Trigonal In5N2As3 from first principles

The starting structure is that of InAs (F-43m), with 2/5 of the As replaced by N in one ordered arrangement.

We optimised the atoms and lattice with plane-wave PBEsol, keeping the symmetry. For comparison we relaxed it with the machine-learned potential PET-OMAD-S.

Computing times, on virtual CPUs of a shared Intel Xeon (Granite Rapids) server
Method | k-points | One run
PBEsol | 9×9×9 | 4.1 min on 2 CPUs
r2SCAN | 9×9×9 | 4.5 min on 1 CPU
PET-OMAD-S | n/a | under 1 s on 1 CPU
One run is the wall time to compute the 10-atom cell from scratch, at fixed geometry with those k-points, plus any analysis of its bands, orbitals and charges, which differs between methods.

The density of states is a broadened average over interpolated bands, and can be 20% or more from the value at the Fermi level itself.

Property | PBEsol | PET-OMAD-S
Formation energy (eV/atom) | 0.106 | 0.093
Volume per atom (Å³) | 22.63 | 22.72
Bulk modulus (GPa) | n/a | 70
Density of states at E_F (states/eV per atom) | 0.15 | n/a
Highest phonon at Γ (cm⁻¹) | 496 | 494

It has no band gap in PBEsol.

At 0 K, PBEsol finds no imaginary vibration at the zone centre. In PBEsol it is unstable against its elements.

The crystal is trigonal, R3m (No. 160, hexagonal axes), with a = 3.961 Å, c = 49.975 Å. Its sites are N 3a (0, 0, 0.3983), 3a (0, 0, 0.6021); As 3a (0, 0, 0.9989), 3a (0, 0, 0.7950), 3a (0, 0, 0.2027); In 3a (0, 0, 0.3550), 3a (0, 0, 0.7420), 3a (0, 0, 0.1508), 3a (0, 0, 0.5590), 3a (0, 0, 0.9462).